Crystal record: Pb2CdS2Se (P3m1)

The starting structure is that of PbS (Fm-3m), with 1/3 of the S replaced by Se and 1/3 of the Pb replaced by Cd in one ordered arrangement.

How was it computed?
Our DFT code relaxed the cell in r2SCAN, with our DFT code's soft PAW datasets, plane waves to 500 eV, Gaussian smearing of 0.1 eV. A copy was also relaxed with the hybrid HSE06 (our DFT code).

Computing times, on virtual CPUs of a shared AMD EPYC server
Method | k-points | One run
r2SCAN (our DFT code) | 7×7×3 | 36 s on 1 CPU
r2SCAN (VASP) | 7×7×3 | not given
r2SCAN+SOC (our DFT code) | 7×7×3 | 63 s on 1 CPU
HSE06 (our DFT code) | 7×7×3 | 92 s on 2 CPUs
HSE12 (our DFT code) | 7×7×3 | 1.9 min on 2 CPUs
One run is the wall time to compute the 6-atom cell from scratch, at fixed geometry with those k-points, plus any analysis of its bands, orbitals and charges, which differs between methods.

Spin-orbit coupling is left out of the properties listed below, though the crystal holds Pb. The formation energy's elemental references include the S8 molecule.

Where are the atoms?
The crystal is trigonal (P3m1). Its primitive cell in POSCAR format:
Pb2CdS2Se
1.0
4.1497 0 0
-2.0749 3.5938 0
0 0 10.1833
S Se Cd Pb
2 1 1 2
Direct
0.3333 0.6667 0.1611
0.6667 0.3333 0.8143
0 0 0.5206
0.3333 0.6667 0.6763
0 0 0.9919
0.6667 0.3333 0.3357

What is known of its stability?
At 0 K, r2SCAN finds no imaginary vibration at the zone centre.

What does the calculation predict?
Property | Method and value
Band gap (eV) | r2SCAN gives 0.96, HSE06 gives 1.18
Formation energy (eV/atom) | r2SCAN gives −0.680, HSE06 gives −0.584
Volume per atom (Å³) | r2SCAN gives 25.31, HSE06 gives 25.26

In r2SCAN the gap is nearly direct; the valence edge is mainly S p, Se p and Pb s; the conduction edge is mainly Pb p and Cd s. LDA in the program VASP disagrees on the band gap, giving 0.42 eV. PBEsol in our DFT code disagrees on the band gap, giving 0.52 eV.